Relaxed structures: SbP

Sheets with different numbers of (0001) layers were taken from layered SbP, stacked as in the bulk. Each sheet stands free in vacuum, and its atoms and in-plane lattice relaxed.

SbP (R3m), relaxed in PBEsol+D3(BJ) (GPAW):
{"group": "R3m", "cell": {"a": 3.871, "c": 9.799}, "sites": [["P", "3a", 0, 0, 0.4683], ["Sb", "3a", 0, 0, 0.9941]]}

A sheet of SbP (R3m), 1 layer, relaxed in r2SCAN+D3(BJ) (our DFT code):
2
Lattice="3.7039 0 0 -1.852 3.2077 0 0 0 14.3388" pbc="T T F"
P 0 2.138 6.461
Sb 1.852 1.069 7.878

A sheet of SbP (R3m), 1 layer, relaxed in rVV10 (our DFT code):
2
Lattice="3.7639 0 0 -1.882 3.2597 0 0 0 14.3388" pbc="T T F"
P 0 2.173 6.449
Sb 1.882 1.087 7.889

A sheet of SbP (R3m), 1 layer, relaxed in PBEsol+D3(BJ) (GPAW):
2
Lattice="3.6407 0 0 -1.8204 3.1529 0 0 0 14.3388" pbc="T T F"
P 0 2.102 6.447
Sb 1.82 1.051 7.892

A sheet of SbP (R3m), 2 layers, relaxed in r2SCAN+D3(BJ) (our DFT code):
4
Lattice="3.8188 0 0 -1.9094 3.3072 0 0 0 17.9809" pbc="T T F"
P 0 2.205 6.536
Sb 1.909 1.102 7.882
P 0 0 10.089
Sb 0 2.205 11.456

A sheet of SbP (R3m), 2 layers, relaxed in rVV10 (our DFT code):
4
Lattice="3.8639 0 0 -1.9319 3.3462 0 0 0 17.9809" pbc="T T F"
P 0 2.231 6.332
Sb 1.932 1.115 7.72
P 0 0 10.255
Sb 0 2.231 11.654

A sheet of SbP (R3m), 2 layers, relaxed in PBEsol+D3(BJ) (GPAW):
4
Lattice="3.7674 0 0 -1.8837 3.2627 0 0 0 17.9809" pbc="T T F"
P 0 2.175 6.611
Sb 1.884 1.088 7.975
P 0 0 9.994
Sb 0 2.175 11.382

A sheet of SbP (R3m), 3 layers, relaxed in r2SCAN+D3(BJ) (our DFT code):
6
Lattice="3.8397 0 0 -1.9199 3.3253 0 0 0 21.6231" pbc="T T F"
P 0 2.217 6.573
Sb 1.92 1.108 7.915
P 0 0 10.144
Sb 0 2.217 11.49
P 1.92 1.108 13.689
Sb 0 0 15.059

A sheet of SbP (R3m), 3 layers, relaxed in rVV10 (our DFT code):
6
Lattice="3.9117 0 0 -1.9558 3.3876 0 0 0 21.6231" pbc="T T F"
P 0 2.258 6.341
Sb 1.956 1.129 7.712
P 0 0 10.137
Sb 0 2.258 11.503
P 1.956 1.129 13.9
Sb 0 0 15.278

A sheet of SbP (R3m), 3 layers, relaxed in PBEsol+D3(BJ) (GPAW):
6
Lattice="3.7724 0 0 -1.8862 3.267 0 0 0 21.6231" pbc="T T F"
P 0 2.178 6.754
Sb 1.886 1.089 8.112
P 0 0 10.112
Sb 0 2.178 11.507
P 1.886 1.089 13.483
Sb 0 0 14.9

A sheet of SbP (R3m), 5 layers, relaxed in r2SCAN+D3(BJ) (our DFT code):
10
Lattice="3.8666 0 0 -1.9333 3.3486 0 0 0 28.9075" pbc="T T F"
P 0 2.232 6.721
Sb 1.933 1.116 8.049
P 0 0 10.265
Sb 0 2.232 11.607
P 1.933 1.116 13.782
Sb 0 0 15.124
P 0 2.232 17.308
Sb 1.933 1.116 18.654
P 0 0 20.837
Sb 0 2.232 22.19

A sheet of SbP (R3m), 5 layers, relaxed in rVV10 (our DFT code):
10
Lattice="3.9346 0 0 -1.9673 3.4075 0 0 0 28.9075" pbc="T T F"
P 0 2.272 6.26
Sb 1.967 1.136 7.618
P 0 0 10.049
Sb 0 2.272 11.408
P 1.967 1.136 13.783
Sb 0 0 15.141
P 0 2.272 17.507
Sb 1.967 1.136 18.869
P 0 0 21.266
Sb 0 2.272 22.637

A sheet of SbP (R3m), 5 layers, relaxed in PBEsol+D3(BJ) (GPAW):
10
Lattice="3.8115 0 0 -1.9057 3.3008 0 0 0 28.9075" pbc="T T F"
P 0 2.201 7.068
Sb 1.906 1.1 8.417
P 0 0 10.42
Sb 0 2.201 11.792
P 1.906 1.1 13.758
Sb 0 0 15.136
P 0 2.201 17.11
Sb 1.906 1.1 18.495
P 0 0 20.475
Sb 0 2.201 21.866
